Relaxed structures from a DFT study of F on Se's site in WSe2 (P63/mmc)

They can include metastable forms and reference structures, such as a clean host or a free molecule. Learned potentials proposed many of the starting structures, and made any amorphous part.

A periodic cell (FSe35W18, charge +1), relaxed in r2SCAN+rVV10:
54
Lattice="9.9001 0 0 4.95 8.5737 0 0 0 13.1509" pbc="T T T"
Se 1.656 0.95 1.619
Se 4.954 0.951 1.623
Se 8.251 0.95 1.619
Se 3.305 3.81 1.621
Se 6.603 3.81 1.622
Se 9.903 3.813 1.617
Se 4.954 6.668 1.622
Se 8.255 6.668 1.622
Se 11.552 6.668 1.621
W 3.297 1.898 3.279
W 6.598 1.898 3.28
W 9.897 1.899 3.272
W 4.947 4.756 3.281
W 8.248 4.755 3.28
W 11.546 4.756 3.279
W 6.598 7.614 3.28
W 9.897 7.614 3.283
W 13.196 7.614 3.28
Se 1.65 0.954 4.934
Se 4.955 0.954 4.939
Se 8.258 0.954 4.934
Se 3.304 3.808 4.938
Se 6.604 3.808 4.939
Se 9.905 3.806 4.937
Se 4.954 6.669 4.938
Se 8.254 6.666 4.942
Se 11.555 6.666 4.941
Se 3.255 1.896 8.185
Se 6.639 1.899 8.184
Se 8.275 4.725 8.18
Se 11.52 4.724 8.185
Se 4.95 4.76 8.208
Se 9.899 7.617 8.159
Se 6.58 7.656 8.181
Se 13.218 7.653 8.185
F 9.894 1.895 8.687
W 4.954 0.957 9.818
W 8.254 6.669 9.822
W 11.557 6.666 9.819
W 1.632 0.963 9.882
W 8.269 0.96 9.878
W 3.279 3.798 9.853
W 6.637 3.799 9.851
W 9.902 3.784 9.882
W 4.959 6.702 9.852
Se 3.298 1.881 11.512
Se 6.596 1.877 11.509
Se 4.953 4.76 11.498
Se 8.273 4.776 11.512
Se 11.529 4.768 11.511
Se 6.626 7.627 11.511
Se 9.9 7.616 11.478
Se 13.175 7.624 11.508
Se 9.893 1.895 11.562

A periodic cell (FSe35W18, charge -1), relaxed in r2SCAN+rVV10:
54
Lattice="9.9001 0 0 4.95 8.5737 0 0 0 13.1509" pbc="T T T"
Se 1.655 0.963 1.617
Se 4.952 0.965 1.621
Se 8.25 0.962 1.617
Se 3.304 3.819 1.62
Se 6.599 3.819 1.62
Se 9.902 3.821 1.61
Se 4.952 6.679 1.62
Se 8.253 6.682 1.619
Se 11.551 6.681 1.617
W 3.294 1.908 3.283
W 6.598 1.909 3.282
W 9.897 1.911 3.273
W 4.946 4.769 3.284
W 8.247 4.766 3.277
W 11.544 4.767 3.277
W 6.596 7.629 3.281
W 9.897 7.627 3.282
W 13.196 7.627 3.281
Se 1.646 0.967 4.943
Se 4.953 0.964 4.944
Se 8.258 0.965 4.941
Se 3.299 3.822 4.943
Se 6.606 3.82 4.942
Se 9.903 3.818 4.941
Se 4.952 6.682 4.942
Se 8.252 6.677 4.942
Se 11.552 6.676 4.943
F 9.911 1.344 8.248
Se 3.238 1.925 8.162
Se 6.668 1.935 8.166
Se 8.319 4.694 8.222
Se 11.473 4.685 8.213
Se 4.943 4.756 8.18
Se 6.596 7.623 8.184
Se 9.904 7.604 8.157
Se 13.201 7.613 8.188
W 1.53 1.014 9.8
W 4.961 0.953 9.784
W 8.392 1.015 9.792
W 3.288 3.831 9.841
W 6.617 3.844 9.846
W 4.958 6.669 9.833
W 8.265 6.675 9.842
W 11.545 6.66 9.837
W 9.891 3.824 9.998
Se 3.268 1.873 11.438
Se 6.638 1.879 11.437
Se 4.943 4.763 11.507
Se 6.603 7.682 11.461
Se 9.906 7.653 11.472
Se 13.201 7.681 11.455
Se 9.894 1.916 11.578
Se 8.212 4.811 11.555
Se 11.574 4.797 11.551

A periodic cell (FSe35W18, atomic moments summing to 0.9 μB), relaxed in r2SCAN+rVV10:
54
Lattice="9.9001 0 0 4.95 8.5737 0 0 0 13.1509" pbc="T T T"
Se 1.654 0.959 1.611
Se 4.952 0.961 1.614
Se 8.251 0.959 1.611
Se 3.303 3.817 1.614
Se 6.6 3.817 1.614
Se 9.902 3.82 1.607
Se 4.952 6.676 1.614
Se 8.254 6.678 1.613
Se 11.551 6.678 1.612
W 3.295 1.906 3.274
W 6.597 1.906 3.273
W 9.896 1.908 3.266
W 4.946 4.764 3.274
W 8.247 4.764 3.271
W 11.545 4.764 3.271
W 6.596 7.623 3.273
W 9.896 7.623 3.274
W 13.195 7.623 3.272
Se 1.648 0.962 4.93
Se 4.953 0.961 4.934
Se 8.257 0.961 4.929
Se 3.301 3.817 4.933
Se 6.604 3.817 4.933
Se 9.903 3.816 4.931
Se 4.952 6.677 4.932
Se 8.253 6.675 4.934
Se 11.553 6.675 4.934
Se 3.253 1.911 8.16
Se 6.647 1.908 8.163
Se 8.294 4.725 8.194
Se 11.504 4.721 8.196
Se 4.95 4.758 8.193
Se 6.59 7.617 8.16
Se 9.895 7.609 8.172
Se 13.204 7.612 8.165
F 9.905 1.521 8.505
W 1.617 0.944 9.823
W 8.299 0.943 9.819
W 4.954 0.967 9.798
W 3.28 3.809 9.836
W 6.638 3.811 9.836
W 4.957 6.694 9.838
W 8.236 6.674 9.837
W 11.568 6.669 9.831
W 9.9 3.917 9.961
Se 3.28 1.878 11.47
Se 6.62 1.874 11.466
Se 9.898 1.933 11.484
Se 4.952 4.756 11.483
Se 9.898 7.638 11.47
Se 13.194 7.648 11.493
Se 6.605 7.65 11.497
Se 8.21 4.814 11.555
Se 11.588 4.806 11.552

A periodic cell (FSe35W18, charge -1), relaxed in r2SCAN+rVV10:
54
Lattice="9.9001 0 0 4.95 8.5737 0 0 0 13.1509" pbc="T T T"
Se 1.653 0.961 1.637
Se 4.949 0.965 1.638
Se 8.248 0.963 1.634
Se 3.302 3.822 1.638
Se 6.599 3.823 1.64
Se 9.899 3.825 1.634
Se 4.951 6.678 1.641
Se 8.249 6.678 1.639
Se 11.549 6.679 1.638
W 3.292 1.911 3.3
W 6.595 1.91 3.298
W 9.896 1.913 3.292
W 4.943 4.768 3.304
W 8.245 4.767 3.302
W 11.542 4.766 3.3
W 6.595 7.628 3.302
W 9.893 7.625 3.3
W 13.193 7.627 3.299
Se 1.649 0.969 4.96
Se 4.951 0.965 4.96
Se 8.255 0.966 4.958
Se 3.297 3.819 4.965
Se 6.601 3.817 4.963
Se 9.902 3.816 4.963
Se 4.949 6.683 4.962
Se 8.25 6.679 4.965
Se 11.551 6.678 4.962
Se 3.298 1.9 8.21
Se 6.711 1.898 8.232
F 10.337 2.203 8.163
Se 8.29 4.705 8.188
Se 4.975 4.774 8.207
Se 11.544 4.771 8.209
Se 9.944 7.648 8.155
Se 6.563 7.683 8.187
Se 13.251 7.713 8.235
W 1.478 1.063 9.807
W 9.918 3.616 9.807
W 3.319 3.825 9.842
W 8.306 6.706 9.8
W 11.564 6.716 9.85
W 4.997 0.946 9.851
W 6.63 3.803 9.866
W 4.958 6.694 9.87
W 8.317 0.982 10.001
Se 3.242 1.873 11.443
Se 11.495 4.733 11.447
Se 8.334 4.761 11.445
Se 6.638 7.695 11.447
Se 4.966 4.766 11.512
Se 9.903 7.626 11.502
Se 6.587 1.907 11.562
Se 13.198 7.599 11.562
Se 9.904 1.905 11.656

A periodic cell (FSe75W38, charge -1), relaxed in r2SCAN+rVV10:
114
Lattice="-11.5501 -8.5737 0 -13.2001 5.7158 0 -6.6001 0 -13.1509" pbc="T T T"
Se -16.5 -7.621 -11.535
Se -24.751 -4.765 -11.53
Se -21.448 -4.764 -11.53
Se -18.151 -4.764 -11.533
Se -14.851 -4.762 -11.529
Se -26.4 -1.903 -11.529
Se -23.101 -1.904 -11.528
Se -19.799 -1.906 -11.53
Se -16.502 -1.905 -11.531
Se -13.203 -1.903 -11.529
Se -9.903 -1.904 -11.532
Se -24.751 0.954 -11.529
Se -21.45 0.952 -11.53
Se -18.149 0.955 -11.53
Se -14.852 0.952 -11.528
Se -11.548 0.953 -11.527
Se -8.254 0.953 -11.534
Se -19.802 3.812 -11.531
Se -16.502 3.81 -11.529
W -18.151 -6.67 -9.871
W -14.855 -6.669 -9.866
W -26.401 -3.809 -9.866
W -23.099 -3.811 -9.866
W -19.798 -3.812 -9.865
W -16.503 -3.812 -9.865
W -13.202 -3.809 -9.865
W -24.751 -0.951 -9.864
W -21.45 -0.953 -9.865
W -18.15 -0.951 -9.866
W -14.853 -0.953 -9.864
W -11.551 -0.953 -9.864
W -8.251 -0.95 -9.868
W -23.1 1.907 -9.866
W -19.801 1.907 -9.866
W -16.5 1.906 -9.863
W -13.201 1.904 -9.865
W -9.897 1.906 -9.864
W -18.153 4.767 -9.867
Se -16.507 -7.619 -8.201
Se -21.447 -4.762 -8.2
Se -18.151 -4.772 -8.199
Se -14.854 -4.764 -8.202
Se -11.551 -4.76 -8.201
Se -26.403 -1.904 -8.201
Se -23.101 -1.905 -8.202
Se -19.799 -1.906 -8.202
Se -16.504 -1.908 -8.2
Se -13.202 -1.906 -8.2
Se -9.898 -1.903 -8.203
Se -21.45 0.953 -8.202
Se -18.152 0.955 -8.201
Se -14.851 0.952 -8.2
Se -11.548 0.953 -8.201
Se -8.245 0.955 -8.2
Se -19.803 3.814 -8.202
Se -16.502 3.814 -8.202
Se -13.201 3.81 -8.203
Se -14.942 -6.65 -4.968
Se -11.568 -6.67 -4.974
Se -23.073 -3.817 -4.965
Se -13.229 -3.821 -4.959
Se -9.899 -3.82 -4.98
Se -21.444 -0.97 -4.961
Se -14.861 -0.971 -4.973
Se -11.544 -0.962 -4.987
Se -8.239 -0.931 -4.957
Se -4.961 -0.932 -4.957
Se -19.798 1.905 -4.97
Se -16.502 1.897 -4.977
Se -13.18 1.902 -4.98
Se -9.807 1.925 -4.971
Se -14.855 4.759 -4.991
Se -19.726 -3.88 -4.917
Se -16.578 -3.88 -4.913
Se -18.151 -0.965 -4.943
F -6.597 1.379 -4.875
W -13.231 -7.633 -3.331
W -21.419 -4.754 -3.285
W -14.883 -4.758 -3.283
W -11.555 -4.762 -3.312
W -8.25 -4.763 -3.308
W -23.11 -1.908 -3.308
W -19.805 -1.913 -3.279
W -16.496 -1.909 -3.28
W -13.199 -1.905 -3.312
W -9.909 -1.917 -3.316
W -6.6 -1.904 -3.309
W -14.843 0.948 -3.317
W -11.52 0.94 -3.333
W -18.149 0.959 -3.3
W -8.109 1.019 -3.326
W -5.087 1.014 -3.324
W -16.488 3.802 -3.318
W -13.195 3.814 -3.321
W -18.154 -4.775 -3.135
Se -14.903 -6.703 -1.67
Se -11.582 -6.674 -1.66
Se -11.541 -0.946 -1.656
Se -8.252 -0.904 -1.677
Se -4.946 -0.907 -1.676
Se -13.172 1.902 -1.669
Se -9.848 1.873 -1.673
Se -14.851 4.765 -1.659
Se -23.104 -3.815 -1.646
Se -19.821 -3.781 -1.57
Se -16.48 -3.78 -1.572
Se -13.202 -3.813 -1.645
Se -9.901 -3.811 -1.645
Se -6.601 -3.801 -1.639
Se -21.467 -0.945 -1.639
Se -18.152 -0.942 -1.634
Se -14.837 -0.94 -1.641
Se -16.489 1.909 -1.645
Se -6.6 1.915 -1.529

A periodic cell (FSe75W38, charge +1), relaxed in r2SCAN+rVV10:
114
Lattice="-11.5501 -8.5737 0 -13.2001 5.7158 0 -6.6001 0 -13.1509" pbc="T T T"
Se -16.497 -7.622 -11.535
Se -24.75 -4.764 -11.526
Se -21.45 -4.762 -11.529
Se -18.15 -4.762 -11.535
Se -14.85 -4.762 -11.53
Se -26.398 -1.905 -11.529
Se -23.1 -1.905 -11.528
Se -19.799 -1.905 -11.53
Se -16.502 -1.905 -11.529
Se -13.201 -1.904 -11.528
Se -9.901 -1.906 -11.529
Se -24.75 0.953 -11.529
Se -21.449 0.952 -11.53
Se -18.15 0.954 -11.528
Se -14.852 0.952 -11.526
Se -11.549 0.952 -11.526
Se -8.252 0.951 -11.533
Se -19.8 3.81 -11.531
Se -16.499 3.811 -11.528
W -18.15 -6.669 -9.876
W -14.851 -6.669 -9.868
W -26.4 -3.81 -9.865
W -23.1 -3.811 -9.864
W -19.799 -3.812 -9.867
W -16.502 -3.812 -9.867
W -13.201 -3.811 -9.866
W -24.75 -0.952 -9.865
W -21.45 -0.954 -9.866
W -18.151 -0.952 -9.865
W -14.852 -0.954 -9.864
W -11.55 -0.953 -9.865
W -8.249 -0.952 -9.868
W -23.099 1.905 -9.866
W -19.801 1.906 -9.866
W -16.501 1.906 -9.864
W -13.2 1.904 -9.864
W -9.897 1.905 -9.866
W -18.151 4.764 -9.868
Se -16.505 -7.619 -8.207
Se -21.448 -4.763 -8.203
Se -18.15 -4.771 -8.206
Se -14.852 -4.764 -8.204
Se -11.55 -4.761 -8.203
Se -26.402 -1.904 -8.202
Se -23.101 -1.905 -8.202
Se -19.8 -1.907 -8.203
Se -16.503 -1.908 -8.202
Se -13.201 -1.906 -8.202
Se -9.897 -1.904 -8.203
Se -21.449 0.952 -8.203
Se -18.151 0.954 -8.202
Se -14.851 0.952 -8.202
Se -11.547 0.953 -8.202
Se -8.243 0.955 -8.206
Se -19.8 3.812 -8.204
Se -16.501 3.813 -8.203
Se -13.2 3.81 -8.202
Se -11.555 -6.673 -4.967
Se -16.538 -3.859 -4.951
Se -23.075 -3.825 -4.959
Se -13.227 -3.828 -4.957
Se -9.902 -3.805 -4.967
Se -21.446 -0.954 -4.968
Se -14.86 -0.961 -4.975
Se -11.551 -0.958 -4.969
Se -18.155 -0.95 -4.97
Se -4.974 -0.897 -4.95
Se -19.802 1.935 -4.956
Se -16.505 1.916 -4.972
Se -13.191 1.903 -4.973
Se -9.843 1.896 -4.951
Se -14.848 4.766 -4.969
Se -14.909 -6.678 -4.949
Se -19.766 -3.856 -4.95
Se -8.228 -0.899 -4.95
F -18.155 -6.673 -4.449
W -13.213 -7.62 -3.306
W -21.419 -4.783 -3.285
W -14.885 -4.782 -3.284
W -11.556 -4.765 -3.304
W -8.251 -4.757 -3.304
W -23.096 -1.908 -3.305
W -19.797 -1.916 -3.307
W -16.51 -1.917 -3.31
W -13.211 -1.91 -3.308
W -9.894 -1.896 -3.306
W -6.6 -1.867 -3.284
W -18.151 0.962 -3.307
W -14.851 0.952 -3.313
W -11.538 0.951 -3.309
W -16.507 3.823 -3.308
W -13.193 3.806 -3.308
W -18.152 -4.792 -3.243
W -8.225 0.966 -3.244
W -4.976 0.966 -3.242
Se -14.853 -6.689 -1.614
Se -11.552 -6.673 -1.644
Se -23.093 -3.816 -1.641
Se -19.784 -3.802 -1.615
Se -16.521 -3.8 -1.616
Se -13.211 -3.816 -1.64
Se -9.905 -3.807 -1.642
Se -6.601 -3.801 -1.639
Se -21.447 -0.952 -1.644
Se -14.86 -0.953 -1.648
Se -11.556 -0.957 -1.646
Se -18.153 -0.948 -1.646
Se -8.268 -0.942 -1.615
Se -4.933 -0.941 -1.613
Se -16.497 1.911 -1.647
Se -13.198 1.899 -1.648
Se -9.899 1.883 -1.617
Se -6.602 1.906 -1.557
Se -14.846 4.76 -1.645

A periodic cell (FSe75W38, charge -1), relaxed in r2SCAN+rVV10:
114
Lattice="-11.5501 -8.5737 0 -13.2001 5.7158 0 -6.6001 0 -13.1509" pbc="T T T"
Se -16.501 -7.621 -11.536
Se -24.75 -4.764 -11.529
Se -21.449 -4.765 -11.529
Se -18.152 -4.763 -11.534
Se -14.852 -4.761 -11.532
Se -26.4 -1.904 -11.529
Se -23.101 -1.905 -11.528
Se -19.799 -1.906 -11.53
Se -16.503 -1.904 -11.533
Se -13.202 -1.904 -11.531
Se -9.902 -1.905 -11.53
Se -24.751 0.954 -11.53
Se -21.448 0.952 -11.53
Se -18.148 0.955 -11.53
Se -14.853 0.952 -11.526
Se -11.547 0.952 -11.527
Se -8.253 0.952 -11.536
Se -19.8 3.81 -11.533
Se -16.5 3.809 -11.53
W -18.152 -6.67 -9.872
W -14.855 -6.667 -9.868
W -26.401 -3.81 -9.866
W -23.099 -3.811 -9.864
W -19.799 -3.812 -9.866
W -16.504 -3.811 -9.867
W -13.203 -3.811 -9.865
W -24.751 -0.951 -9.865
W -21.449 -0.954 -9.865
W -18.151 -0.952 -9.865
W -14.853 -0.955 -9.864
W -11.551 -0.952 -9.864
W -8.249 -0.95 -9.868
W -23.1 1.905 -9.866
W -19.8 1.905 -9.865
W -16.502 1.906 -9.862
W -13.198 1.904 -9.865
W -9.896 1.903 -9.863
W -18.152 4.765 -9.869
Se -16.508 -7.619 -8.203
Se -21.448 -4.763 -8.199
Se -18.152 -4.769 -8.201
Se -14.857 -4.763 -8.201
Se -11.552 -4.761 -8.201
Se -26.405 -1.903 -8.202
Se -23.102 -1.906 -8.199
Se -19.799 -1.907 -8.2
Se -16.504 -1.908 -8.199
Se -13.202 -1.906 -8.2
Se -9.898 -1.904 -8.202
Se -21.45 0.952 -8.201
Se -18.151 0.953 -8.198
Se -14.85 0.952 -8.2
Se -11.547 0.952 -8.199
Se -8.243 0.953 -8.2
Se -19.801 3.813 -8.202
Se -16.503 3.815 -8.201
Se -13.2 3.809 -8.2
Se -14.946 -6.652 -4.965
Se -11.563 -6.673 -4.977
Se -23.063 -3.82 -4.963
Se -13.235 -3.827 -4.961
Se -9.899 -3.818 -4.977
Se -21.439 -0.975 -4.962
Se -18.155 -0.967 -4.951
Se -14.868 -0.973 -4.967
Se -11.551 -0.966 -4.99
Se -8.232 -0.912 -4.953
Se -4.965 -0.917 -4.954
Se -19.801 1.905 -4.972
Se -16.504 1.898 -4.977
Se -13.178 1.901 -4.982
Se -9.805 1.92 -4.968
Se -14.848 4.758 -4.993
Se -19.721 -3.887 -4.911
Se -16.58 -3.89 -4.912
F -6.599 1.425 -4.93
W -13.222 -7.637 -3.33
W -21.418 -4.763 -3.282
W -14.884 -4.761 -3.281
W -11.558 -4.766 -3.314
W -8.249 -4.766 -3.306
W -23.105 -1.909 -3.306
W -19.797 -1.912 -3.28
W -16.506 -1.914 -3.284
W -13.203 -1.909 -3.31
W -9.911 -1.908 -3.318
W -6.601 -1.903 -3.311
W -11.521 0.934 -3.331
W -18.154 0.96 -3.303
W -14.844 0.953 -3.316
W -8.074 1.055 -3.323
W -5.128 1.052 -3.324
W -16.484 3.807 -3.319
W -13.191 3.81 -3.322
W -18.15 -4.812 -3.132
Se -14.907 -6.704 -1.674
Se -11.578 -6.675 -1.659
Se -11.545 -0.954 -1.655
Se -8.249 -0.894 -1.686
Se -4.953 -0.896 -1.686
Se -13.171 1.899 -1.666
Se -9.844 1.871 -1.674
Se -14.848 4.762 -1.66
Se -23.1 -3.82 -1.641
Se -19.816 -3.789 -1.572
Se -16.489 -3.787 -1.572
Se -13.202 -3.818 -1.641
Se -9.904 -3.807 -1.648
Se -6.606 -3.799 -1.638
Se -21.464 -0.95 -1.636
Se -18.149 -0.942 -1.631
Se -14.841 -0.943 -1.643
Se -16.492 1.911 -1.647
Se -6.6 1.915 -1.474

A periodic cell (FSe75W38, atomic moments summing to 0.9 μB), relaxed in r2SCAN+rVV10:
114
Lattice="-11.5501 -8.5737 0 -13.2001 5.7158 0 -6.6001 0 -13.1509" pbc="T T T"
Se -16.499 -7.621 -11.533
Se -24.75 -4.764 -11.529
Se -21.448 -4.763 -11.528
Se -18.15 -4.763 -11.533
Se -14.851 -4.762 -11.528
Se -26.399 -1.902 -11.528
Se -23.101 -1.904 -11.526
Se -19.799 -1.905 -11.529
Se -16.502 -1.905 -11.529
Se -13.201 -1.904 -11.528
Se -9.901 -1.905 -11.53
Se -24.751 0.954 -11.528
Se -21.45 0.952 -11.529
Se -18.149 0.954 -11.529
Se -14.851 0.953 -11.527
Se -11.549 0.954 -11.527
Se -8.252 0.952 -11.533
Se -19.801 3.811 -11.53
Se -16.5 3.811 -11.528
W -18.151 -6.669 -9.873
W -14.853 -6.668 -9.866
W -26.4 -3.809 -9.866
W -23.1 -3.811 -9.865
W -19.798 -3.811 -9.866
W -16.503 -3.811 -9.866
W -13.201 -3.81 -9.865
W -24.751 -0.951 -9.864
W -21.45 -0.953 -9.865
W -18.151 -0.952 -9.866
W -14.852 -0.953 -9.865
W -11.551 -0.952 -9.865
W -8.25 -0.951 -9.867
W -23.1 1.906 -9.866
W -19.8 1.906 -9.866
W -16.5 1.906 -9.864
W -13.2 1.905 -9.864
W -9.898 1.905 -9.865
W -18.151 4.765 -9.867
Se -16.506 -7.619 -8.204
Se -21.448 -4.762 -8.202
Se -18.151 -4.77 -8.202
Se -14.853 -4.763 -8.202
Se -11.55 -4.76 -8.202
Se -26.402 -1.904 -8.202
Se -23.101 -1.905 -8.201
Se -19.799 -1.906 -8.202
Se -16.503 -1.907 -8.201
Se -13.201 -1.905 -8.201
Se -9.898 -1.904 -8.203
Se -21.45 0.952 -8.203
Se -18.15 0.954 -8.202
Se -14.85 0.952 -8.202
Se -11.548 0.953 -8.202
Se -8.244 0.955 -8.203
Se -19.8 3.811 -8.204
Se -16.5 3.813 -8.203
Se -13.201 3.811 -8.202
Se -14.918 -6.67 -4.967
Se -11.561 -6.676 -4.976
Se -23.074 -3.822 -4.962
Se -13.225 -3.825 -4.96
Se -9.903 -3.816 -4.974
Se -21.446 -0.962 -4.965
Se -14.857 -0.963 -4.971
Se -11.547 -0.961 -4.977
Se -8.237 -0.948 -4.97
Se -4.962 -0.947 -4.97
Se -19.799 1.909 -4.961
Se -16.5 1.9 -4.972
Se -13.183 1.9 -4.98
Se -9.83 1.904 -4.967
Se -14.851 4.758 -4.981
Se -19.75 -3.853 -4.931
Se -16.551 -3.854 -4.931
Se -18.151 -0.962 -4.946
F -6.601 1.531 -4.614
W -13.223 -7.625 -3.323
W -21.418 -4.776 -3.291
W -14.882 -4.777 -3.291
W -11.556 -4.769 -3.312
W -8.255 -4.762 -3.305
W -23.104 -1.907 -3.308
W -19.812 -1.91 -3.284
W -16.49 -1.91 -3.286
W -13.203 -1.907 -3.309
W -9.895 -1.909 -3.313
W -6.599 -1.894 -3.296
W -11.523 0.949 -3.323
W -8.201 0.938 -3.298
W -4.997 0.938 -3.297
W -18.147 0.957 -3.3
W -14.84 0.952 -3.314
W -16.502 3.809 -3.315
W -13.194 3.806 -3.318
W -18.15 -4.67 -3.159
Se -11.568 -6.677 -1.653
Se -11.546 -0.954 -1.653
Se -13.18 1.901 -1.658
Se -14.847 4.76 -1.657
Se -14.879 -6.701 -1.649
Se -23.098 -3.819 -1.65
Se -19.84 -3.771 -1.564
Se -16.46 -3.77 -1.565
Se -13.204 -3.82 -1.648
Se -9.908 -3.811 -1.645
Se -6.603 -3.809 -1.639
Se -21.467 -0.943 -1.637
Se -18.15 -0.945 -1.635
Se -14.837 -0.939 -1.64
Se -8.26 -0.944 -1.636
Se -4.939 -0.943 -1.636
Se -16.489 1.909 -1.646
Se -9.869 1.873 -1.649
Se -6.6 1.929 -1.625

A periodic cell (FSe35W18, charge +1), relaxed in HSE06:
54
Lattice="9.9001 0 0 4.95 8.5737 0 0 0 13.1509" pbc="T T T"
Se 1.656 0.95 1.628
Se 4.953 0.95 1.632
Se 8.25 0.95 1.628
Se 3.303 3.809 1.63
Se 6.603 3.809 1.631
Se 9.902 3.812 1.628
Se 4.953 6.667 1.631
Se 8.254 6.668 1.633
Se 11.552 6.668 1.633
W 3.298 1.899 3.279
W 6.598 1.899 3.28
W 9.898 1.899 3.272
W 4.948 4.756 3.281
W 8.248 4.756 3.28
W 11.547 4.756 3.279
W 6.598 7.615 3.28
W 9.898 7.615 3.283
W 13.198 7.615 3.28
Se 1.65 0.953 4.925
Se 4.954 0.952 4.93
Se 8.257 0.953 4.925
Se 3.302 3.808 4.929
Se 6.604 3.807 4.93
Se 9.904 3.804 4.926
Se 4.953 6.668 4.929
Se 8.252 6.666 4.93
Se 11.554 6.666 4.93
Se 3.255 1.896 8.196
Se 6.64 1.899 8.195
Se 8.275 4.725 8.189
Se 11.522 4.724 8.194
Se 4.951 4.761 8.219
Se 9.9 7.618 8.168
Se 6.581 7.657 8.19
Se 13.218 7.653 8.194
F 9.895 1.896 8.696
W 4.953 0.957 9.818
W 8.254 6.668 9.822
W 11.556 6.666 9.819
W 1.631 0.962 9.882
W 8.269 0.959 9.878
W 3.278 3.798 9.853
W 6.636 3.799 9.851
W 9.901 3.784 9.882
W 4.958 6.702 9.852
Se 3.299 1.881 11.501
Se 6.597 1.878 11.498
Se 4.954 4.762 11.486
Se 8.274 4.776 11.502
Se 11.53 4.769 11.501
Se 6.628 7.628 11.502
Se 9.901 7.618 11.469
Se 13.176 7.625 11.499
Se 9.894 1.896 11.553

A periodic cell (FSe35W18, net moment 1 μB), relaxed in HSE06:
54
Lattice="9.9001 0 0 4.95 8.5737 0 0 0 13.1509" pbc="T T T"
Se 1.653 0.959 1.621
Se 4.951 0.96 1.623
Se 8.25 0.959 1.62
Se 3.302 3.816 1.623
Se 6.6 3.816 1.623
Se 9.901 3.819 1.618
Se 4.951 6.675 1.623
Se 8.252 6.678 1.624
Se 11.55 6.677 1.623
W 3.296 1.906 3.274
W 6.598 1.906 3.274
W 9.897 1.907 3.267
W 4.946 4.764 3.274
W 8.247 4.764 3.272
W 11.545 4.765 3.272
W 6.596 7.624 3.273
W 9.897 7.624 3.274
W 13.197 7.624 3.273
Se 1.647 0.961 4.923
Se 4.952 0.959 4.925
Se 8.257 0.961 4.923
Se 3.3 3.817 4.924
Se 6.603 3.817 4.924
Se 9.902 3.813 4.922
Se 4.951 6.675 4.923
Se 8.251 6.674 4.923
Se 11.552 6.674 4.923
Se 3.254 1.908 8.169
Se 6.648 1.906 8.171
Se 8.29 4.727 8.203
Se 11.508 4.725 8.207
Se 4.951 4.759 8.197
Se 6.589 7.616 8.168
Se 9.896 7.609 8.18
Se 13.208 7.613 8.171
F 9.907 1.524 8.521
W 1.617 0.94 9.822
W 8.298 0.941 9.818
W 4.954 0.964 9.799
W 3.285 3.803 9.831
W 6.63 3.806 9.831
W 4.957 6.691 9.835
W 8.236 6.673 9.836
W 11.569 6.673 9.832
W 9.899 3.932 9.969
Se 3.282 1.878 11.458
Se 6.62 1.875 11.454
Se 9.899 1.938 11.474
Se 4.953 4.755 11.471
Se 8.198 4.815 11.549
Se 11.601 4.808 11.545
Se 9.899 7.638 11.461
Se 13.197 7.65 11.483
Se 6.604 7.651 11.487

A periodic cell (FSe35W18, charge -1), relaxed in HSE06:
54
Lattice="9.9001 0 0 4.95 8.5737 0 0 0 13.1509" pbc="T T T"
Se 1.655 0.962 1.627
Se 4.951 0.964 1.63
Se 8.248 0.962 1.627
Se 3.302 3.819 1.629
Se 6.599 3.819 1.629
Se 9.901 3.821 1.623
Se 4.951 6.678 1.629
Se 8.252 6.682 1.629
Se 11.551 6.681 1.628
W 3.296 1.91 3.283
W 6.598 1.91 3.283
W 9.897 1.91 3.274
W 4.946 4.769 3.282
W 8.247 4.767 3.278
W 11.545 4.768 3.278
W 6.596 7.628 3.28
W 9.897 7.628 3.282
W 13.197 7.628 3.281
Se 1.647 0.965 4.933
Se 4.952 0.963 4.935
Se 8.257 0.964 4.932
Se 3.298 3.821 4.933
Se 6.604 3.821 4.933
Se 9.902 3.817 4.93
Se 4.951 6.679 4.933
Se 8.25 6.676 4.931
Se 11.552 6.676 4.932
Se 3.239 1.928 8.172
Se 6.669 1.937 8.174
Se 8.321 4.695 8.233
Se 11.474 4.687 8.224
Se 4.944 4.757 8.191
Se 6.597 7.615 8.19
Se 9.904 7.608 8.165
Se 13.202 7.606 8.192
F 9.912 1.342 8.266
W 1.535 1.004 9.795
W 4.961 0.954 9.783
W 8.385 1.003 9.788
W 3.288 3.832 9.842
W 6.614 3.844 9.846
W 4.956 6.668 9.832
W 8.266 6.677 9.84
W 11.544 6.667 9.836
W 9.891 3.83 10.007
Se 3.271 1.876 11.428
Se 6.639 1.881 11.426
Se 13.203 7.678 11.449
Se 4.944 4.765 11.497
Se 8.207 4.815 11.546
Se 11.579 4.804 11.542
Se 6.603 7.679 11.453
Se 9.905 7.656 11.463
Se 9.897 1.916 11.558

A periodic cell (FSe35W18, net moment 1 μB), relaxed in HSE06:
54
Lattice="9.9001 0 0 4.95 8.5737 0 0 0 13.1509" pbc="T T T"
Se 1.658 0.948 1.63
Se 4.957 0.948 1.635
Se 8.255 0.948 1.632
Se 3.305 3.809 1.634
Se 6.605 3.808 1.634
Se 9.907 3.809 1.632
Se 4.954 6.665 1.635
Se 8.258 6.665 1.635
Se 11.557 6.666 1.635
W 3.3 1.896 3.282
W 6.601 1.896 3.283
W 9.901 1.897 3.277
W 4.949 4.755 3.284
W 8.251 4.753 3.284
W 11.55 4.754 3.284
W 6.6 7.613 3.282
W 9.902 7.612 3.285
W 13.2 7.614 3.285
Se 4.956 0.95 4.933
Se 1.653 0.951 4.931
Se 8.261 0.953 4.932
Se 3.305 3.805 4.933
Se 6.606 3.806 4.933
Se 9.906 3.802 4.932
Se 4.957 6.666 4.933
Se 8.256 6.665 4.933
Se 11.557 6.665 4.935
Se 3.246 1.885 8.218
Se 6.604 1.907 8.185
Se 8.251 4.745 8.18
Se 11.533 4.716 8.183
Se 4.95 4.76 8.211
Se 9.889 7.617 8.189
Se 6.588 7.672 8.216
Se 13.226 7.655 8.185
F 9.61 2.055 8.541
W 4.964 0.961 9.84
W 8.271 0.992 9.833
W 3.288 3.799 9.845
W 6.628 3.802 9.846
W 9.883 3.78 9.839
W 4.961 6.693 9.844
W 8.251 6.651 9.845
W 11.561 6.663 9.811
W 1.744 0.896 9.977
Se 6.625 1.882 11.493
Se 9.927 1.881 11.495
Se 8.282 4.745 11.497
Se 4.951 4.763 11.482
Se 11.522 4.757 11.472
Se 9.914 7.605 11.471
Se 13.184 7.643 11.467
Se 3.364 1.917 11.551
Se 6.624 7.55 11.554
